Computed properties of SrCuTe2 (Cmcm)

This crystal was built from SrCuS2 (Cmcm) by replacing S by Te.

Method
We optimised the atoms and lattice with plane-wave r2SCAN in VASP, keeping the symmetry. For comparison we relaxed it with PBEsol (VASP) and the machine-learned potential MACE-MPA-0.

Computing times, on virtual CPUs of a shared Intel Xeon server
Method | k-points | One run
r2SCAN (VASP) | 7×7×7 | not given
r2SCAN (GPAW) | 7×7×7 | 10 min on 8 CPUs
PBEsol (VASP) | 7×7×7 | not given
HSE06 (VASP) | 8×8×8 | not given
MACE-MPA-0 | n/a | under 1 s on 1 CPU
One run is the wall time to compute the 8-atom cell from scratch, at fixed geometry with those k-points, plus any analysis of its bands, orbitals and charges, which differs between methods. HSE06 (VASP) takes its exact exchange from every second k-point along each axis.

The density of states is a broadened average over interpolated bands, and can be 20% or more from the value at the Fermi level itself.

Structure
Orthorhombic, Cmcm (No. 63), with a = 4.557 Å, b = 22.024 Å, c = 5.174 Å
Te 4c (0, 0.6838, 1/4), 4c (0, 0.4546, 1/4)
Cu 4c (0, 0.5697, 1/4)
Sr 4c (0, 0.1621, 3/4)

Properties
Property | Method and value
Formation energy (eV/atom) | r2SCAN gives −0.920, PBEsol gives −0.740, MACE-MPA-0 gives −0.789
Volume per atom (Å³) | r2SCAN gives 32.46, PBEsol gives 31.08, MACE-MPA-0 gives 32.62
Density of states at E_F (states/eV per atom) | r2SCAN gives 0.14, PBEsol gives 0.15

It has no band gap in r2SCAN, and the states at the Fermi level are mainly Te p and Cu d. It has none in HSE06 either.

Stability
At 0 K, MACE-MPA-0 finds a vibration that is very soft or unstable.